Relaxed structures from a DFT study of Cr on Mg's site in MgAl2O4 (Fd-3m)

They can include metastable forms and reference structures, such as a clean host or a free molecule. Learned potentials proposed many of the starting structures, and made any amorphous part.

A periodic cell (Al52CrMg25O104, charge +2, atomic moments summing to 1.8 μB), relaxed in r2SCAN:
182
Lattice="12.1271 4.0424 0 4.0424 0 12.1271 0 -12.1271 4.0424" pbc="T T T"
Mg 9.114 1.015 1.006
O 10.018 -2.158 1.927
O 1.907 -2.131 1.902
O 4.154 0.109 1.905
O 12.24 0.092 1.904
Al 2.029 -4.064 2.023
Al 8.1 -2.033 2.031
Al 6.096 -0.013 2.025
Al 12.14 1.959 2.006
O 3.928 -4.155 2.129
O 6.185 -1.914 2.129
O 8.001 -0.113 2.129
O 10.261 2.175 2.103
Mg 7.055 -5.053 3.031
Mg 3.039 -1.021 3.039
Mg 11.117 -1.013 3.032
O 6.163 -8.202 3.936
O 3.926 -5.954 3.935
O 2.127 -4.144 3.928
O 7.991 -1.912 3.934
O 6.187 -0.106 3.925
O 12.045 2.174 3.887
Al 8.064 -8.087 4.036
Al 2.028 -6.044 4.041
O 12.106 -6.04 4.019
O 10.26 -4.196 3.961
Al 4.048 -4.039 4.043
Al 6.073 -2.023 4.044
Al 8.103 0.003 4.035
Al 10.12 2.031 4.033
Al 10.045 -6.074 4.057
Al 12.139 -3.984 4.058
O 4.158 -2.128 4.149
O 1.904 0.115 4.148
O 10.02 0.131 4.14
O 8.221 1.925 4.131
O 4.151 -10.227 4.157
O 1.906 -7.979 4.161
O 10.001 -7.967 4.158
O 8.178 -6.172 4.157
O 5.954 -3.93 4.154
O 12.239 -2.118 4.16
Mg 5.048 1.005 5.035
Mg 13.137 1.023 5.049
Cr 1.012 -11.118 5.052
Mg 5.04 -7.08 5.055
Mg 9.102 -3.041 5.055
O 8.21 0.124 5.938
O 10.014 1.931 5.935
O 5.97 -10.224 5.95
O 8.18 -7.97 5.951
O 1.907 -6.159 5.956
O 9.997 -6.174 5.953
O 4.15 -3.928 5.951
O 12.238 -3.935 5.955
O 5.957 -2.127 5.951
O 2.047 -10.084 6.087
Al 4.102 -10.123 6.051
O 3.889 -8.241 6.147
Al 10.046 -8.07 6.052
O 12.104 -8.108 6.087
Al 2.008 -8.025 6.055
Al 8.06 -6.053 6.074
Al 6.057 -4.036 6.065
Al 4.046 -2.023 6.059
Al 12.117 -1.997 6.076
Al 10.112 0.012 6.062
Al 14.149 4.035 6.084
O 6.16 -5.954 6.174
O 7.973 -4.151 6.18
O 2.13 -1.906 6.175
O 10.213 -1.906 6.173
O 3.928 -0.107 6.165
O 12.018 -0.097 6.175
Mg 7.087 -1.005 7.048
Mg 7.076 -9.098 7.075
Mg 3.033 -5.035 7.076
Mg 11.097 -5.035 7.094
O 3.888 -10.025 7.93
O 2.103 -8.24 7.934
O 10.258 -8.168 7.931
O 7.969 -5.955 7.977
O 6.165 -4.152 7.98
O 3.935 -1.907 7.974
O 12.011 -1.91 7.978
O 10.21 -0.102 7.977
Al 2.007 -10.119 8.145
Al 4.032 -8.096 8.072
Al 12.137 -8.072 8.144
Al 6.051 -6.067 8.079
Al 8.071 -4.035 8.096
Al 10.096 -2.008 8.093
Al 4.041 -0.009 8.064
Al 12.126 0.006 8.093
Al 14.148 2.015 8.09
O 5.932 -7.99 8.172
O 4.131 -6.194 8.177
O 12.237 -6.175 8.194
O 9.981 -3.918 8.21
O 8.178 -2.113 8.213
O 5.958 0.111 8.174
O 14.038 0.109 8.199
O 12.24 1.913 8.202
Mg 9.103 -7.073 9.089
Mg 5.051 -3.026 9.102
Mg 13.136 -3.039 9.088
Mg 9.089 1.012 9.102
O 4.137 -7.998 9.97
O 12.235 -7.972 10.012
O 5.939 -6.191 9.981
O 14.032 -6.177 10.01
O 8.176 -3.916 10.014
O 9.979 -2.115 10.016
Al 6.056 0.011 10.042
O 4.162 0.113 9.998
O 12.24 0.106 10.002
O 14.042 1.905 10.001
Al 8.095 -10.098 10.091
Al 6.059 -8.093 10.089
Al 4.033 -6.08 10.096
Al 12.115 -6.055 10.131
Al 10.098 -4.033 10.12
Al 8.077 -2.014 10.115
Al 14.148 -0.01 10.106
Al 12.132 2.017 10.105
O 6.176 -10 10.19
O 7.975 -8.194 10.201
O 10.213 -5.949 10.218
O 3.936 -4.165 10.214
O 12.019 -4.151 10.223
O 14.256 -1.928 10.216
O 10.218 2.127 10.221
O 6.148 -1.87 10.256
O 7.935 -0.086 10.258
Mg 3.032 -9.096 11.115
Mg 11.116 -9.097 11.136
Mg 7.067 -5.08 11.104
Mg 11.143 -1.025 11.124
Mg 15.152 3.023 11.108
O 7.977 -10 12.006
O 6.168 -8.204 12.004
O 14.263 -8.193 12.027
O 3.936 -5.981 12.015
O 12.017 -5.955 12.031
O 10.214 -4.149 12.026
O 7.933 -1.872 12.042
O 14.266 -0.124 12.023
O 12.027 2.135 12.021
Al 6.075 -10.103 12.095
Al 8.086 -8.084 12.118
Al 10.099 -6.064 12.134
Al 4.038 -4.076 12.115
Al 12.13 -4.05 12.141
Al 6.053 -2.087 12.134
Al 14.156 -2.04 12.132
O 6.088 -0.026 12.103
Al 8.149 0.006 12.138
Al 10.126 2.021 12.119
O 4.159 -10.22 12.221
O 9.993 -7.975 12.237
O 8.189 -6.178 12.235
O 5.952 -3.955 12.234
O 4.158 -2.135 12.238
O 10.018 0.105 12.239
O 14.053 -3.957 12.259
O 12.253 -2.148 12.253
Mg 5.057 -7.094 13.143
Mg 9.089 -3.026 13.14
Mg 13.142 -7.074 13.151
O 5.954 -10.222 14.037
O 8.19 -7.98 14.033
O 9.99 -6.178 14.041
Al 4.058 -10.12 14.088
Al 10.101 -8.087 14.143
Al 8.086 -6.07 14.146
O 12.257 -3.952 14.059
Al 14.158 -4.057 14.159
O 3.961 -8.241 14.304
O 12.016 -8.194 14.265
O 6.169 -5.964 14.263
O 14.304 -5.982 14.303
Mg 7.083 -9.089 15.152

A periodic cell (Al52CrMg25O104, atomic moments summing to 3.4 μB), relaxed in r2SCAN:
182
Lattice="12.1271 4.0424 0 4.0424 0 12.1271 0 -12.1271 4.0424" pbc="T T T"
Mg 9.094 1.011 1.013
O 1.915 -2.146 1.907
O 9.987 -2.124 1.911
O 4.128 0.116 1.907
O 12.238 0.097 1.913
Al 2.024 -4.049 2.021
Al 8.077 -2.017 2.021
Al 6.051 0.004 2.022
Al 12.132 1.996 2.035
O 3.934 -4.155 2.131
O 6.164 -1.905 2.13
O 7.965 -0.105 2.13
O 10.218 2.124 2.136
Mg 7.075 -5.054 3.033
Mg 3.015 -1.01 3.033
Mg 11.109 -1.009 3.033
O 6.171 -8.196 3.939
O 3.934 -5.951 3.936
O 12.037 -5.901 3.88
O 2.133 -4.152 3.933
O 10.216 -4.146 3.927
O 7.968 -1.909 3.931
O 6.164 -0.107 3.931
Al 6.054 -10.104 4.047
Al 8.089 -8.085 4.046
Al 2.024 -6.056 4.045
Al 10.113 -6.059 4.036
Al 4.042 -4.041 4.042
Al 12.131 -4.017 4.03
Al 6.057 -2.019 4.041
Al 8.078 0.002 4.042
Al 10.104 2.015 4.048
O 12.014 2.109 3.954
O 5.953 -3.931 4.15
O 4.129 -10.218 4.158
O 1.912 -7.959 4.159
O 10.012 -7.972 4.156
O 8.202 -6.174 4.152
O 4.147 -2.13 4.152
O 12.237 -2.117 4.153
O 1.913 0.114 4.169
O 9.988 0.107 4.155
O 8.192 1.912 4.152
Mg 9.095 -3.028 5.049
Cr 1.021 -11.121 5.05
Mg 5.049 -7.073 5.056
Mg 5.048 1.013 5.056
Mg 13.142 0.999 5.064
O 10.015 -6.178 5.949
O 5.942 -10.212 5.957
O 8.202 -7.977 5.954
O 1.906 -6.158 5.959
O 4.152 -3.933 5.954
O 12.231 -3.916 5.953
O 5.952 -2.133 5.951
O 8.188 0.111 5.953
O 9.99 1.91 5.957
Al 4.031 -10.098 6.072
Al 2.012 -8.057 6.082
Al 10.114 -8.092 6.068
Al 8.093 -6.065 6.061
Al 6.065 -4.044 6.06
Al 4.04 -2.022 6.064
Al 12.12 -2.013 6.066
Al 10.099 0.001 6.067
Al 14.147 4.042 6.071
O 2.106 -9.939 6.232
O 3.927 -8.187 6.182
O 12.038 -8.247 6.226
O 6.179 -5.956 6.169
O 7.98 -4.155 6.168
O 2.129 -1.913 6.178
O 10.21 -1.907 6.174
O 3.93 -0.11 6.174
O 12.011 -0.107 6.181
Mg 7.073 -9.094 7.073
Mg 11.129 -5.054 7.074
Mg 3.031 -5.047 7.08
Mg 7.074 -1.016 7.07
O 3.928 -9.988 7.982
O 2.131 -8.169 8.001
O 10.218 -8.201 7.979
O 7.981 -5.956 7.97
O 6.178 -4.156 7.968
O 3.93 -1.913 7.974
O 12.012 -1.907 7.979
O 10.209 -0.108 7.979
Al 2.013 -10.09 8.114
Al 4.041 -8.076 8.091
Al 12.131 -8.098 8.11
Al 6.068 -6.063 8.081
Al 8.09 -4.045 8.08
Al 10.104 -2.022 8.085
Al 4.038 0.001 8.079
Al 12.122 0.003 8.09
Al 14.146 2.023 8.09
O 5.955 -7.972 8.194
O 4.157 -6.166 8.195
O 12.231 -6.176 8.212
O 10 -3.935 8.193
O 8.196 -2.135 8.189
O 5.951 0.109 8.18
O 14.035 0.113 8.199
O 12.233 1.913 8.202
Mg 9.098 -7.075 9.095
Mg 5.047 -3.045 9.082
Mg 13.126 -3.02 9.109
Mg 9.089 1.013 9.098
O 4.155 -7.969 9.998
O 12.235 -7.978 10.011
O 5.956 -6.171 9.994
O 14.033 -6.17 10.013
O 8.196 -3.939 9.992
O 9.994 -2.133 9.996
O 4.148 0.113 9.981
O 12.233 0.112 10.002
O 14.038 1.915 10.002
Al 8.081 -10.104 10.105
Al 6.065 -8.081 10.105
Al 4.041 -6.06 10.105
Al 12.121 -6.065 10.117
Al 10.104 -4.045 10.106
Al 8.083 -2.028 10.099
Al 6.056 -0.014 10.078
Al 14.146 0.004 10.11
Al 12.126 2.022 10.112
O 6.173 -9.992 10.212
O 7.976 -8.192 10.216
O 10.212 -5.956 10.222
O 3.93 -4.152 10.215
O 12.012 -4.153 10.221
O 6.175 -1.934 10.192
O 14.255 -1.906 10.219
O 7.97 -0.115 10.211
O 10.211 2.131 10.223
Mg 3.029 -9.083 11.118
Mg 11.11 -9.101 11.123
Mg 7.079 -5.058 11.113
Mg 11.108 -1.008 11.119
Mg 15.174 3.034 11.119
O 7.974 -9.996 12.014
O 6.174 -8.192 12.015
O 14.255 -8.194 12.019
O 3.927 -5.953 12.014
O 12.012 -5.953 12.025
O 10.209 -4.153 12.02
O 7.97 -1.916 12.011
O 6.147 -0.166 11.962
O 14.254 -0.11 12.02
O 12.013 2.133 12.023
Al 6.065 -10.105 12.119
Al 8.084 -8.086 12.129
Al 10.102 -6.065 12.133
Al 4.037 -4.049 12.127
Al 12.12 -4.04 12.13
Al 6.056 -2.049 12.112
Al 14.142 -2.018 12.127
Al 8.076 -0.005 12.121
O 4.153 -10.211 12.224
O 9.994 -7.977 12.243
O 8.193 -6.176 12.242
O 5.952 -3.948 12.234
O 14.03 -3.927 12.236
O 4.149 -2.147 12.24
O 12.229 -2.128 12.238
O 9.984 0.113 12.238
Mg 5.059 -7.062 13.127
Mg 13.136 -7.075 13.14
Mg 9.09 -3.031 13.138
O 5.955 -10.218 14.024
O 8.19 -7.978 14.043
O 9.995 -6.177 14.044
O 12.231 -3.929 14.04
Al 4.046 -10.091 14.123
Al 14.145 -4.034 14.144
O 3.928 -8.17 14.237
Al 10.102 -8.086 14.154
Al 8.085 -6.066 14.153
O 12.016 -8.195 14.265
O 6.176 -5.954 14.26
O 14.258 -5.946 14.252
Mg 7.056 -9.095 15.162

A periodic cell (Al52CrMg25O104, charge -1, atomic moments summing to 3.9 μB), relaxed in r2SCAN:
182
Lattice="12.1271 4.0424 0 4.0424 0 12.1271 0 -12.1271 4.0424" pbc="T T T"
Al 6.066 2.02 0.002
Mg 9.086 1.006 1.006
O 1.912 -2.154 1.909
O 9.983 -2.119 1.903
O 4.174 0.11 1.91
O 12.234 0.097 1.911
Al 2.019 -4.044 2.019
Al 8.077 -2.018 2.018
Al 6.062 0.003 2.019
Al 12.119 2.016 2.028
O 3.935 -4.155 2.13
O 6.172 -1.911 2.132
O 7.972 -0.111 2.134
O 10.185 2.102 2.145
Mg 7.07 -5.048 3.026
Mg 2.995 -0.975 2.996
Mg 11.108 -1.009 3.031
O 6.173 -8.194 3.93
O 3.935 -5.948 3.932
O 11.939 -5.881 3.857
O 2.132 -4.152 3.933
O 10.185 -4.121 3.914
O 7.968 -1.911 3.932
O 6.172 -0.111 3.935
Al 8.081 -8.083 4.042
Al 2.02 -6.061 4.044
Al 10.095 -6.053 4.03
Al 4.037 -4.036 4.036
Al 12.117 -4.033 4.032
Al 6.054 -2.016 4.038
Al 8.079 -0.003 4.047
Al 10.097 2.014 4.049
O 12.001 2.102 3.96
O 8.177 -6.17 4.147
O 5.948 -3.927 4.146
O 4.138 -2.12 4.141
O 4.177 -10.218 4.154
O 9.971 -7.973 4.15
O 1.911 -7.949 4.154
O 12.235 -2.115 4.151
O 1.911 0.111 4.178
O 9.986 0.101 4.161
O 8.183 1.905 4.165
Cr 1.021 -11.102 5.048
Mg 5.059 -7.067 5.046
Mg 9.091 -3.023 5.056
Mg 5.058 1.006 5.063
Mg 13.143 1.005 5.057
O 9.972 -6.174 5.949
O 4.15 -3.928 5.949
O 5.949 -2.128 5.948
O 5.968 -10.215 5.957
O 8.18 -7.975 5.954
O 1.915 -6.157 5.957
O 12.24 -3.908 5.952
O 8.19 0.104 5.961
O 9.989 1.902 5.966
Al 4.051 -10.097 6.075
Al 2.032 -8.075 6.075
Al 10.099 -8.093 6.071
Al 8.083 -6.064 6.058
Al 6.063 -4.039 6.059
Al 4.036 -2.017 6.058
Al 12.132 -2.019 6.062
Al 10.105 -0.003 6.068
Al 8.082 2.019 6.07
O 11.947 -8.265 6.242
O 3.964 -8.163 6.19
O 6.172 -5.947 6.171
O 7.971 -4.148 6.168
O 2.13 -1.915 6.177
O 10.218 -1.908 6.174
O 3.932 -0.113 6.175
O 12.019 -0.107 6.179
O 2.207 -9.922 6.253
Mg 11.158 -5.095 7.032
Mg 7.074 -9.094 7.082
Mg 3.036 -5.05 7.078
Mg 7.075 -1.02 7.078
O 3.965 -9.978 8.008
O 2.148 -8.162 8.007
O 10.185 -8.21 8.002
O 7.973 -5.951 7.971
O 6.176 -4.15 7.968
O 3.932 -1.915 7.971
O 12.022 -1.906 7.977
O 10.221 -0.112 7.976
Al 2.032 -10.096 8.096
Al 4.052 -8.074 8.094
Al 12.118 -8.094 8.09
Al 6.068 -6.058 8.086
Al 8.098 -4.048 8.073
Al 10.116 -2.033 8.078
Al 4.043 0.001 8.082
Al 12.131 0.002 8.087
Al 14.153 2.026 8.09
O 5.965 -7.964 8.206
O 4.162 -6.158 8.202
O 12.239 -6.176 8.219
O 10.017 -3.952 8.174
O 8.21 -2.144 8.178
O 5.956 0.107 8.181
O 14.044 0.116 8.2
O 12.24 1.914 8.199
Mg 9.087 -7.07 9.099
Mg 5.049 -3.037 9.087
Mg 13.133 -3.025 9.103
Mg 9.102 1.015 9.089
O 4.16 -7.961 10.007
O 12.233 -7.979 10.011
O 5.96 -6.164 10.001
O 14.039 -6.172 10.013
O 8.208 -3.948 9.981
O 10.012 -2.146 9.982
O 4.152 0.11 9.972
O 12.242 0.115 9.997
O 14.049 1.926 10.007
Al 6.067 -8.078 10.112
Al 14.145 -8.084 10.109
Al 4.045 -6.055 10.108
Al 12.128 -6.069 10.108
Al 10.112 -4.053 10.092
Al 8.097 -2.033 10.092
Al 6.074 -0.011 10.098
Al 14.153 0.011 10.11
Al 12.132 2.027 10.109
O 6.175 -9.992 10.219
O 7.975 -8.194 10.223
O 10.213 -5.959 10.22
O 3.932 -4.15 10.215
O 12.016 -4.155 10.218
O 6.193 -1.943 10.182
O 14.258 -1.903 10.216
O 8.006 -0.127 10.184
O 10.219 2.131 10.213
Mg 3.032 -9.086 11.117
Mg 11.112 -9.099 11.119
Mg 7.084 -5.048 11.116
Mg 11.112 -1.01 11.106
Mg 15.194 3.068 11.152
O 6.246 -0.187 11.943
O 7.976 -9.994 12.018
O 6.175 -8.191 12.018
O 14.256 -8.197 12.017
O 12.01 -5.955 12.019
O 3.928 -5.95 12.015
O 10.213 -4.159 12.013
O 8.007 -1.943 11.997
O 14.255 -0.108 12.015
O 12.016 2.131 12.014
Al 6.061 -10.107 12.128
Al 8.08 -8.089 12.137
Al 10.102 -6.068 12.129
Al 4.044 -4.041 12.129
Al 12.122 -4.041 12.123
Al 6.074 -2.03 12.116
Al 14.142 -2.015 12.124
Al 8.092 -0.01 12.117
O 4.151 -10.214 12.222
O 9.99 -7.981 12.243
O 8.191 -6.178 12.242
O 5.956 -3.947 12.235
O 14.029 -3.921 12.225
O 4.154 -2.152 12.236
O 12.228 -2.126 12.23
O 10.01 0.108 12.234
Mg 5.057 -7.065 13.132
Mg 13.131 -7.08 13.131
Mg 9.101 -3.038 13.141
O 5.952 -10.218 14.015
O 9.991 -6.178 14.041
O 12.222 -3.924 14.028
Al 4.032 -10.097 14.139
O 8.181 -7.987 14.053
Al 14.139 -4.032 14.138
O 3.916 -8.164 14.228
Al 10.098 -8.091 14.154
Al 8.08 -6.069 14.154
O 14.226 -5.935 14.225
O 12.012 -8.195 14.255
O 6.175 -5.952 14.257
Mg 7.035 -9.134 15.199

A periodic cell (Al52CrMg25O104, charge +1, atomic moments summing to 2.7 μB), relaxed in r2SCAN:
182
Lattice="12.1271 4.0424 0 4.0424 0 12.1271 0 -12.1271 4.0424" pbc="T T T"
Mg 9.103 1.013 1.013
O 1.904 -2.104 1.903
O 10.011 -2.145 1.923
O 4.152 0.106 1.898
O 12.238 0.114 1.908
Al 2.024 -4.043 2.023
Al 8.095 -2.029 2.027
Al 6.078 -0.008 2.021
Al 12.123 2.001 2.024
O 3.928 -4.145 2.129
O 6.18 -1.914 2.13
O 7.988 -0.115 2.133
O 10.229 2.15 2.127
Mg 7.066 -5.055 3.033
Mg 3.043 -1.011 3.043
Mg 11.12 -1.008 3.034
O 6.169 -8.195 3.934
O 3.928 -5.954 3.932
O 10.243 -4.18 3.948
O 2.126 -4.142 3.929
O 7.984 -1.915 3.934
O 6.177 -0.111 3.928
O 12.021 2.152 3.92
Al 8.075 -8.087 4.041
Al 2.023 -6.053 4.038
O 12.067 -6.007 3.981
Al 4.043 -4.042 4.042
Al 6.069 -2.024 4.044
Al 8.09 -0.002 4.043
Al 10.103 2.024 4.048
O 4.166 -10.218 4.146
Al 10.08 -6.075 4.059
Al 12.139 -4.021 4.054
O 1.898 0.109 4.15
O 10.005 0.117 4.148
O 8.199 1.912 4.147
O 1.911 -7.977 4.152
O 9.999 -7.975 4.166
O 8.187 -6.175 4.155
O 5.951 -3.933 4.152
O 4.156 -2.132 4.154
O 12.239 -2.128 4.153
Mg 5.048 1.01 5.041
Cr 1.013 -11.169 5.053
Mg 5.042 -7.08 5.054
Mg 9.101 -3.042 5.053
Mg 13.133 1.018 5.052
O 8.2 0.111 5.949
O 5.963 -10.222 5.952
Al 4.071 -10.121 6.047
O 8.179 -7.973 5.955
O 1.911 -6.168 5.952
O 9.984 -6.173 5.961
O 4.149 -3.929 5.952
O 12.238 -3.936 5.953
O 5.953 -2.131 5.952
O 10.002 1.914 5.953
O 2.084 -10.048 6.125
Al 2.01 -8.062 6.052
Al 10.063 -8.076 6.081
Al 8.067 -6.058 6.069
Al 6.059 -4.04 6.064
Al 4.044 -2.022 6.065
Al 12.124 -2.013 6.068
Al 10.108 0.001 6.062
Al 8.087 2.022 6.058
Al 14.148 4.038 6.074
O 3.906 -8.224 6.159
O 11.994 -8.126 6.198
O 6.161 -5.955 6.174
O 7.971 -4.153 6.175
O 2.129 -1.909 6.172
O 10.217 -1.913 6.171
O 3.93 -0.108 6.166
O 12.019 -0.108 6.172
Mg 7.072 -9.099 7.078
Mg 11.112 -5.052 7.079
Mg 3.03 -5.045 7.072
Mg 7.082 -1.014 7.062
O 3.904 -10.014 7.945
O 2.116 -8.223 7.949
O 10.206 -8.192 7.984
O 7.965 -5.956 7.977
O 6.167 -4.154 7.976
O 3.934 -1.911 7.976
O 12.02 -1.915 7.975
O 10.219 -0.112 7.971
Al 2.005 -10.119 8.111
Al 4.034 -8.093 8.078
Al 12.11 -8.075 8.128
Al 6.053 -6.066 8.083
Al 8.079 -4.043 8.088
Al 10.106 -2.022 8.085
Al 4.042 -0.006 8.074
Al 12.129 -0.001 8.086
Al 14.148 2.019 8.084
O 5.94 -7.984 8.185
O 4.138 -6.183 8.186
O 12.23 -6.171 8.207
O 9.993 -3.933 8.2
O 8.192 -2.131 8.197
O 5.956 0.109 8.178
O 14.04 0.11 8.197
O 12.238 1.91 8.197
Mg 9.088 -7.066 9.105
Mg 5.054 -3.028 9.098
Mg 13.141 -3.039 9.091
Mg 9.103 1.016 9.085
O 4.14 -7.986 9.985
O 12.234 -7.974 10.013
O 5.945 -6.179 9.991
O 14.037 -6.177 10.004
O 8.189 -3.929 10.003
O 9.997 -2.131 10.001
O 4.166 0.107 9.998
O 12.24 0.108 9.997
O 14.038 1.908 9.995
Al 6.057 -8.088 10.099
Al 4.039 -6.07 10.102
Al 12.122 -6.058 10.123
Al 10.106 -4.041 10.112
Al 8.091 -2.021 10.102
Al 6.082 0.007 10.062
Al 14.148 -0.005 10.106
Al 12.128 2.02 10.105
O 6.17 -9.997 10.203
O 7.968 -8.195 10.212
O 10.215 -5.95 10.223
O 3.934 -4.153 10.218
O 12.023 -4.151 10.224
O 6.17 -1.894 10.227
O 14.259 -1.918 10.22
O 7.986 -0.108 10.207
O 10.218 2.132 10.214
Mg 3.033 -9.1 11.118
Mg 11.112 -9.096 11.129
Mg 7.068 -5.061 11.113
Mg 11.133 -1.02 11.116
Mg 15.148 3.032 11.106
O 7.974 -9.995 12.01
O 6.166 -8.198 12.01
O 14.26 -8.194 12.024
O 3.936 -5.96 12.019
O 12.019 -5.953 12.028
O 10.219 -4.15 12.024
O 7.964 -1.894 12.021
O 14.265 -0.112 12.022
O 6.199 -0.042 11.993
O 12.025 2.133 12.019
Al 6.068 -10.103 12.11
Al 8.081 -8.083 12.124
Al 10.102 -6.062 12.133
Al 4.041 -4.047 12.123
Al 12.133 -4.045 12.137
Al 6.069 -2.043 12.121
Al 14.155 -2.029 12.134
Al 8.131 0.006 12.11
Al 10.121 2.023 12.122
O 4.154 -10.222 12.231
O 9.991 -7.973 12.24
O 8.189 -6.173 12.238
O 5.953 -3.93 12.238
O 4.16 -2.104 12.243
O 12.248 -2.138 12.246
O 10.016 0.108 12.234
O 14.051 -3.944 12.251
Mg 5.051 -7.086 13.143
Mg 13.144 -7.071 13.148
Mg 9.095 -3.027 13.136
O 5.961 -10.218 14.026
O 8.19 -7.974 14.037
O 9.99 -6.174 14.041
Al 4.06 -10.121 14.124
Al 10.104 -8.084 14.148
Al 8.081 -6.062 14.147
O 12.25 -3.944 14.052
Al 14.157 -4.053 14.157
O 3.949 -8.224 14.285
O 12.021 -8.193 14.262
O 6.166 -5.953 14.257
O 14.288 -5.973 14.288
Mg 7.076 -9.099 15.156

A periodic cell (Al52CrMg25O104, charge +3, atomic moments summing to 0.9 μB), relaxed in r2SCAN:
182
Lattice="12.1271 4.0424 0 4.0424 0 12.1271 0 -12.1271 4.0424" pbc="T T T"
Mg 9.118 1.011 1.003
O 10.025 -2.171 1.933
O 1.904 -2.139 1.894
O 4.156 0.11 1.904
O 12.244 0.069 1.901
Al 2.036 -4.082 2.025
Al 8.105 -2.04 2.036
Al 6.113 -0.02 2.03
Al 12.141 1.908 2.005
O 3.927 -4.16 2.129
O 6.189 -1.917 2.129
O 8.013 -0.118 2.129
O 10.278 2.183 2.092
Mg 7.044 -5.053 3.03
Mg 3.038 -1.025 3.039
Mg 11.109 -1.016 3.033
O 6.158 -8.208 3.938
O 3.925 -5.954 3.938
O 2.128 -4.139 3.925
O 7.996 -1.914 3.936
O 6.192 -0.104 3.923
O 12.057 2.183 3.871
Al 8.053 -8.089 4.033
Al 2.033 -6.031 4.043
O 10.276 -4.208 3.974
Al 4.051 -4.036 4.044
Al 6.076 -2.024 4.045
Al 8.109 0.002 4.035
Al 10.125 2.03 4.032
Al 10.01 -6.073 4.066
O 12.154 -6.075 4.068
Al 12.139 -3.937 4.061
O 4.159 -2.126 4.147
O 1.9 0.118 4.148
O 10.029 0.137 4.138
O 8.232 1.929 4.124
O 4.151 -10.237 4.16
O 1.901 -7.978 4.17
O 10.003 -7.963 4.161
O 8.165 -6.173 4.161
O 5.954 -3.929 4.156
O 12.241 -2.1 4.166
Mg 5.045 1.001 5.028
Cr 1.012 -11.121 5.052
Mg 5.039 -7.08 5.054
Mg 9.101 -3.042 5.061
Mg 13.139 1.023 5.053
O 5.984 -10.229 5.949
O 5.957 -2.126 5.949
O 8.216 0.128 5.933
O 10.021 1.938 5.929
O 1.995 -10.119 6.04
Al 4.14 -10.125 6.045
Al 10.012 -8.074 6.046
O 12.153 -8.08 6.038
O 8.169 -7.97 5.95
O 9.998 -6.18 5.953
O 1.906 -6.139 5.959
O 4.15 -3.925 5.951
O 12.241 -3.931 5.954
O 3.872 -8.255 6.136
Al 2.006 -7.979 6.058
Al 8.047 -6.051 6.081
Al 6.055 -4.034 6.067
Al 4.048 -2.025 6.057
Al 12.111 -1.98 6.085
Al 10.113 0.018 6.065
Al 14.151 4.03 6.098
O 6.154 -5.955 6.176
O 7.973 -4.153 6.183
O 2.129 -1.904 6.178
O 10.213 -1.904 6.174
O 3.925 -0.106 6.161
O 12.016 -0.089 6.18
Mg 7.095 -1.007 7.036
Mg 7.077 -9.1 7.079
Mg 3.037 -5.023 7.081
Mg 11.095 -5.032 7.099
O 3.866 -10.037 7.909
O 2.091 -8.253 7.919
O 10.279 -8.162 7.911
O 7.967 -5.96 7.979
O 6.163 -4.154 7.983
O 3.937 -1.906 7.974
O 12.009 -1.909 7.981
O 10.208 -0.101 7.981
Al 4.028 -8.099 8.067
Al 6.046 -6.07 8.077
Al 8.068 -4.036 8.1
Al 10.092 -2.006 8.098
Al 4.04 -0.014 8.055
Al 12.126 0.008 8.1
Al 14.15 2.012 8.096
Al 1.998 -10.119 8.182
Al 12.142 -8.077 8.183
O 5.923 -7.998 8.163
O 4.124 -6.203 8.171
O 12.236 -6.183 8.197
O 9.978 -3.916 8.216
O 8.172 -2.109 8.22
O 5.959 0.108 8.159
O 14.038 0.109 8.203
O 12.243 1.912 8.208
Mg 9.108 -7.076 9.087
Mg 5.048 -3.029 9.102
Mg 13.131 -3.041 9.089
Mg 9.085 1.011 9.107
O 4.131 -8.01 9.959
O 12.235 -7.975 10.027
O 5.932 -6.201 9.975
O 14.028 -6.18 10.024
O 8.171 -3.915 10.02
O 9.973 -2.113 10.023
Al 6.053 0.005 10.004
O 4.167 0.115 10
O 12.243 0.104 10.007
O 14.046 1.902 10.007
Al 8.1 -10.097 10.085
Al 6.058 -8.099 10.082
Al 4.029 -6.09 10.091
Al 12.108 -6.055 10.147
Al 10.097 -4.035 10.126
Al 8.075 -2.018 10.117
Al 14.148 -0.016 10.108
Al 12.137 2.014 10.107
O 6.177 -10.003 10.178
O 7.975 -8.196 10.196
O 10.212 -5.952 10.221
O 3.937 -4.174 10.214
O 12.019 -4.154 10.226
O 14.255 -1.936 10.217
O 10.219 2.122 10.224
O 6.14 -1.863 10.271
O 7.916 -0.082 10.28
Mg 3.033 -9.094 11.116
Mg 11.114 -9.103 11.149
Mg 7.07 -5.101 11.095
Mg 11.156 -1.036 11.125
Mg 15.154 3.02 11.11
O 7.977 -10.004 12.002
O 6.166 -8.211 11.999
O 14.267 -8.193 12.035
O 3.935 -5.999 12.013
O 12.016 -5.959 12.041
O 10.213 -4.151 12.03
O 14.27 -0.135 12.027
O 12.033 2.136 12.023
Al 6.082 -10.105 12.079
Al 8.086 -8.088 12.116
Al 10.095 -6.068 12.139
Al 4.036 -4.101 12.109
Al 12.129 -4.057 12.148
Al 6.054 -2.142 12.131
Al 14.157 -2.051 12.133
O 7.918 -1.866 12.053
Al 8.188 -0.002 12.145
Al 10.138 2.018 12.115
O 4.163 -10.223 12.209
O 9.99 -7.978 12.24
O 8.187 -6.184 12.238
O 5.953 -3.983 12.233
O 4.164 -2.146 12.241
O 6.039 0.003 12.152
O 10.035 0.1 12.242
O 14.056 -3.97 12.27
O 12.259 -2.159 12.26
Mg 5.062 -7.101 13.143
Mg 9.09 -3.03 13.145
Mg 13.145 -7.076 13.16
O 5.955 -10.23 14.037
O 8.187 -7.986 14.034
O 9.987 -6.184 14.044
Al 4.068 -10.121 14.054
Al 10.098 -8.091 14.143
Al 8.088 -6.077 14.147
O 12.264 -3.962 14.069
Al 14.161 -4.063 14.165
O 3.973 -8.255 14.322
O 12.016 -8.194 14.269
O 6.169 -5.974 14.27
O 14.326 -5.993 14.326
Mg 7.083 -9.09 15.155
